Fe3GaTl2 (P4/mmm)

This crystal was derived from Fe3GaAl2 (P4/mmm) by replacing Al by Tl.

How was it computed?
VASP relaxed the cell in PBEsol, with PBE PAW potentials (Fe, Ga_d, Tl_d), a 450 eV cutoff, Gaussian smearing of 0.1 eV. That geometry also served for the hybrid HSE06 (our DFT code).

Computing times, on virtual CPUs of a shared AMD EPYC server
Method | k-points | One run
PBEsol (VASP) | 13×13×4 | not given
MS-PBEl (VASP) | 13×13×4 | not given
HSE06 (our DFT code) | 11×11×3 | 2.1 min on 8 CPUs
PBEsol+DMFT (w2dynamics) | 14×14×4 | not given
One run is the wall time to compute the 6-atom cell from scratch, at fixed geometry with those k-points, plus any analysis of its bands, orbitals and charges, which differs between methods. DMFT's k-points and times are for primitive cells, which can have fewer atoms, and one run covers its bands and all the iterations of its loop.

A machine-learned potential finds that this structure, once disturbed, distorts and gains at least 107 meV per atom. The anisotropy is the energy with the spins across an axis, as a mean over such directions, less that with them along it. Here that axis is the crystal's main axis of symmetry. It is the spin-orbit part alone, with no dipolar or shape energy, for a perfectly ordered crystal at 0 K, from the magnetic force theorem on a finer k-mesh than the one listed (in the first method, 21×21×7). In tests on 17 metals, PBEsol gave the measured sign for 16, but came within a factor of two for only 10. HSE06 tends to make a metal's bands too wide and its moments too large, so a GGA is often nearer to measurement. Bulk Fe3GaTl2 was computed with parallel spins. At its relaxed geometry under PBEsol, the lower of two antiparallel starts ends within 15 meV per magnetic atom, so the true order is left open.

What does the calculation predict?
Method | Formation energy (eV/atom) | Spin moment per atom (μB) | Volume per atom (Å³) | Magnetocrystalline anisotropy (positive for an easy axis), in meV/atom
PBEsol | 0.407 | 1.08 | 15.41 | −0.223
HSE06 | n/a | 1.37 | n/a | n/a

It has no band gap in PBEsol, and the states at the Fermi level are mainly Fe d. It has none in HSE06 either. In our DFT code, PBEsol gives a magnetocrystalline anisotropy (positive for an easy axis) of −0.263 meV/atom. The machine-learned potential MACE-MPA-0 disagrees on the volume per atom, giving 16.66 Å³. r2SCAN in our DFT code has no result, as it relaxes the crystal to another structure. Dynamical mean-field theory (PBEsol+DMFT in w2dynamics; U = 6.6 eV and J = 0.82 eV on Fe d) describes the paramagnet at 600 K. Such results depend on U and J. The paramagnet is a metal whose carriers scatter strongly off the large moments of Fe, so no mass enhancement is given. It has unscreened d moments of up to 2.2 μB.

What is known of its stability?
At 0 K, PBEsol in our DFT code finds no imaginary vibration at the zone centre, though the machine-learned potential MACE-MPA-0 finds it unstable, with imaginary vibration in a supercell of 24 atoms (down to 86i cm⁻¹). In PBEsol it is unstable against its elements.

Where are the atoms?
The crystal is tetragonal (P4/mmm). Its primitive cell in POSCAR format:
Fe3GaTl2
1.0
3.1413 0 0
0 3.1413 0
0 0 9.3722
Tl Fe Ga
2 3 1
Direct
0.5 0.5 0.1819
0.5 0.5 0.8181
0 0 0
0 0 0.375
0 0 0.625
0.5 0.5 0.5